Relaxed structures: InNiSb

In InNiSb, every In atom was replaced by Mg, Zn or Sn. Each began in the structure of InNiSb, and the atoms and the lattice relaxed within its symmetry.

InNiSb (F-43m), relaxed in rev-vdW-DF2 (VASP):
{"group": "F-43m", "cell": {"a": 6.257}, "sites": [["In", "4c", 0.25, 0.25, 0.25], ["Ni", "4a", 0, 0, 0], ["Sb", "4d", 0.25, 0.25, 0.75]]}

InNiSb (F-43m), relaxed in vdW-DF3-opt2 (Quantum ESPRESSO):
{"group": "F-43m", "cell": {"a": 6.243}, "sites": [["In", "4c", 0.25, 0.25, 0.25], ["Ni", "4a", 0, 0, 0], ["Sb", "4d", 0.25, 0.25, 0.75]]}

MgNiSb (F-43m), relaxed in r2SCAN+rVV10 (our DFT code):
{"group": "F-43m", "cell": {"a": 6.013}, "sites": [["Mg", "4c", 0.25, 0.25, 0.25], ["Ni", "4a", 0, 0, 0], ["Sb", "4d", 0.25, 0.25, 0.75]]}

MgNiSb (F-43m), relaxed in LDA (CP2K):
{"group": "F-43m", "cell": {"a": 5.981}, "sites": [["Mg", "4c", 0.25, 0.25, 0.25], ["Ni", "4a", 0, 0, 0], ["Sb", "4d", 0.25, 0.25, 0.75]]}

ZnNiSb (F-43m), relaxed in r2SCAN (our DFT code):
{"group": "F-43m", "cell": {"a": 5.882}, "sites": [["Ni", "4a", 0, 0, 0], ["Sb", "4d", 0.25, 0.25, 0.75], ["Zn", "4c", 0.25, 0.25, 0.25]]}

ZnNiSb (F-43m), relaxed in rev-vdW-DF2 (VASP):
{"group": "F-43m", "cell": {"a": 5.923}, "sites": [["Ni", "4a", 0, 0, 0], ["Sb", "4d", 0.25, 0.25, 0.75], ["Zn", "4c", 0.25, 0.25, 0.25]]}

ZnNiSb (F-43m), relaxed in vdW-DF3-opt2 (Quantum ESPRESSO):
{"group": "F-43m", "cell": {"a": 5.902}, "sites": [["Ni", "4a", 0, 0, 0], ["Sb", "4d", 0.25, 0.25, 0.75], ["Zn", "4c", 0.25, 0.25, 0.25]]}

ZnNiSb (F-43m), relaxed in r2SCAN+rVV10 (our DFT code):
{"group": "F-43m", "cell": {"a": 5.858}, "sites": [["Ni", "4a", 0, 0, 0], ["Sb", "4d", 0.25, 0.25, 0.75], ["Zn", "4c", 0.25, 0.25, 0.25]]}

ZnNiSb (F-43m), relaxed in LDA (CP2K):
{"group": "F-43m", "cell": {"a": 5.811}, "sites": [["Ni", "4a", 0, 0, 0], ["Sb", "4d", 0.25, 0.25, 0.75], ["Zn", "4c", 0.25, 0.25, 0.25]]}

SnNiSb (F-43m), relaxed in r2SCAN+rVV10 (our DFT code):
{"group": "F-43m", "cell": {"a": 6.28}, "sites": [["Ni", "4a", 0, 0, 0], ["Sb", "4d", 0.25, 0.25, 0.75], ["Sn", "4c", 0.25, 0.25, 0.25]]}

SnNiSb (F-43m), relaxed in LDA (CP2K):
{"group": "F-43m", "cell": {"a": 6.219}, "sites": [["Ni", "4a", 0, 0, 0], ["Sb", "4d", 0.25, 0.25, 0.75], ["Sn", "4c", 0.25, 0.25, 0.25]]}

MgNiSb (F-43m), held on the lattice of InNiSb, spin-polarized, relaxed in r2SCAN (our DFT code):
{"group": "F-43m", "cell": {"a": 6.218}, "sites": [["Mg", "4c", 0.25, 0.25, 0.25], ["Ni", "4a", 0, 0, 0], ["Sb", "4d", 0.25, 0.25, 0.75]]}

MgNiSb (F-43m), held on the lattice of InNiSb, spin-polarized, relaxed in PBEsol (our DFT code):
{"group": "F-43m", "cell": {"a": 6.186}, "sites": [["Mg", "4c", 0.25, 0.25, 0.25], ["Ni", "4a", 0, 0, 0], ["Sb", "4d", 0.25, 0.25, 0.75]]}

MgNiSb (F-43m), held on the lattice of InNiSb, spin-polarized, relaxed in r2SCAN+rVV10 (our DFT code):
{"group": "F-43m", "cell": {"a": 6.189}, "sites": [["Mg", "4c", 0.25, 0.25, 0.25], ["Ni", "4a", 0, 0, 0], ["Sb", "4d", 0.25, 0.25, 0.75]]}

MgNiSb (F-43m), held on the lattice of InNiSb, spin-polarized, relaxed in LDA (CP2K):
{"group": "F-43m", "cell": {"a": 6.14}, "sites": [["Mg", "4c", 0.25, 0.25, 0.25], ["Ni", "4a", 0, 0, 0], ["Sb", "4d", 0.25, 0.25, 0.75]]}
